Relaxed structures: CaSe2

In CaSe2, every Ca atom was replaced by Mg or Ba. Each began in the structure of CaSe2, and the atoms and the lattice relaxed within its symmetry.

CaSe2 (I4/mcm), relaxed in HSE06 (VASP):
{"group": "I4/mcm", "cell": {"a": 6.254, "c": 7.54}, "sites": [["Ca", "4a", 0, 0, 0.25], ["Se", "8h", 0.1346, 0.3654, 0]]}

CaSe2 (I4/mcm), relaxed in PBEsol (VASP):
{"group": "I4/mcm", "cell": {"a": 6.169, "c": 7.458}, "sites": [["Ca", "4a", 0, 0, 0.25], ["Se", "8h", 0.1383, 0.3617, 0]]}

MgSe2 (I4/mcm), unstable to distortion according to a learned potential, relaxed in HSE06 (VASP):
{"group": "I4/mcm", "cell": {"a": 6.007, "c": 6.891}, "sites": [["Mg", "4a", 0, 0, 0.25], ["Se", "8h", 0.1393, 0.3607, 0]]}

MgSe2 (I4/mcm), unstable to distortion according to a learned potential, relaxed in PBEsol (VASP):
{"group": "I4/mcm", "cell": {"a": 5.97, "c": 6.893}, "sites": [["Mg", "4a", 0, 0, 0.25], ["Se", "8h", 0.1426, 0.3574, 0]]}

BaSe2 (I4/mcm), relaxed in HSE06 (VASP):
{"group": "I4/mcm", "cell": {"a": 6.652, "c": 8.549}, "sites": [["Ba", "4a", 0, 0, 0.25], ["Se", "8h", 0.1268, 0.3732, 0]]}

BaSe2 (I4/mcm), relaxed in PBEsol (VASP):
{"group": "I4/mcm", "cell": {"a": 6.538, "c": 8.488}, "sites": [["Ba", "4a", 0, 0, 0.25], ["Se", "8h", 0.1305, 0.3695, 0]]}

BaSe2 (I4/mcm), held on the lattice of CaSe2, relaxed in HSE06 (VASP):
{"group": "I4/mcm", "cell": {"a": 6.254, "c": 7.541}, "sites": [["Ba", "4a", 0, 0, 0.25], ["Se", "8h", 0.1304, 0.3696, 0]]}

BaSe2 (I4/mcm), held on the lattice of CaSe2, relaxed in PBEsol (VASP):
{"group": "I4/mcm", "cell": {"a": 6.169, "c": 7.458}, "sites": [["Ba", "4a", 0, 0, 0.25], ["Se", "8h", 0.1332, 0.3668, 0]]}
